Ba2CaSe3 (P-3m1)

Ba2CaSe3 was modelled from Ba2CaS3 (P-3m1) by replacing S by Se.

How was it computed?
r2SCAN: meta-GGA DFT (VASP), gave the structure
HSE06: hybrid DFT (VASP), at the r2SCAN geometry

Computing times, on virtual CPUs of a shared Intel Xeon server
Method | k-points | One run
r2SCAN (VASP) | 7×7×3 | not given
GLLB-SC (GPAW) | 7×7×3 | 2.6 min on 2 CPUs
DD-RSH-CAM (VASP) | 4×4×2 | not given
HSE06 (VASP) | 4×4×2 | not given
HSE06+BSE (VASP) | 7×7×3 | not given
One run is the wall time to compute the 6-atom cell from scratch, at fixed geometry with those k-points, plus any analysis of its bands, orbitals and charges, which differs between methods. One run of DD-RSH-CAM (VASP) leaves out the run for its permittivity. Semilocal runs correct the energies, forces and stresses of HSE06 (VASP) for a coarse k-mesh, and a single run's time leaves them out. The time of a method with +BSE in its name includes its semilocal bands and screening, but not the run whose gap it borrows.

A mobility here is the drift mobility that phonons alone allow, with no impurities, defects or alloy disorder; a Hall mobility can be 0.6 to 2 times that. It is from the Boltzmann equation at the r2SCAN geometry, with bands fitted to a separate HSE06 run and spin–orbit coupling added. The phonons and couplings are PBEsol's, as the program for them takes no meta-GGA. The phonons are adjusted to match the speeds of sound and zone-centre vibrations of r2SCAN (VASP), and PBEsol's permittivity is lowered by a rule tuned to measured ones. In tests with r2SCAN the mobility was 0.7 to 1.2 times the highest measured one for the purest crystals (Si, Ge, GaAs and InP). Across 33 crystals this ratio was typically 1.3, as it was with PBEsol, and between 0.8 and 5 in four cases out of five. A change of under about 10% can be numerical. The HSE06 k-mesh is coarse, which can put its gap about 0.05 eV off.

What does the calculation predict?
Method | Band gap (eV) | Formation energy (eV/atom) | Volume per atom (Å³) | Electron mobility at 300 K (mean over directions), in cm²/(V s)
r2SCAN | 2.29 | −2.329 | 33.00 | 43.5
HSE06 | 2.77 | n/a | n/a | n/a

In r2SCAN the gap is indirect; the valence edge is mainly Se p; the conduction edge is mainly Ba d and Ca d. GLLB-SC in the program GPAW disagrees on the band gap, giving 3.86 eV. Excitons were added by the Bethe-Salpeter equation (HSE06+BSE, in VASP), on r2SCAN bands moved rigidly to the gap of HSE06. The equation's k-mesh and limited bands can put its refractive index 5% off, or 10% near the absorption edge. HSE06's gap is often 1 to 3 eV too narrow in a wide-gap crystal, and about 1 eV in a thin film, which puts the excitons too low by as much, and an index up to 15% too high. In HSE06+BSE, the mean refractive index at 589 nm is 2.61.

What is known of its stability?
At 0 K, r2SCAN finds no imaginary vibration at the zone centre.

Where are the atoms?
The crystal is trigonal (P-3m1). Its primitive cell in POSCAR format:
Ba2CaSe3
1.0
4.5283 0 0
-2.2641 3.9216 0
0 0 11.1483
Se Ca Ba
3 1 2
Direct
0 0 0.5
0.3333 0.6667 0.8555
0.6667 0.3333 0.1445
0 0 0
0.3333 0.6667 0.3223
0.6667 0.3333 0.6777